Relaxed structures: HfTi2GeO8

In HfTi2GeO8, a fraction x of the Ge atoms was replaced by Si. Every composition used one cell of 24 atoms with 2 of these sites, and the atoms and the lattice relaxed.

HfTi2SiO8 (C222), relaxed in PBEsol (VASP):
{"group": "C222", "cell": {"a": 5.295, "b": 9.54, "c": 5.323}, "sites": [["Hf", "2c", 0, 0.5, 0.5], ["O", "4g", 0, 0.1939, 0], ["O", "4h", 0, 0.2864, 0.5], ["O", "8l", 0.2352, 0.0381, 0.7694], ["Si", "2a", 0, 0, 0], ["Ti", "4k", 0.25, 0.25, 0.7584]]}
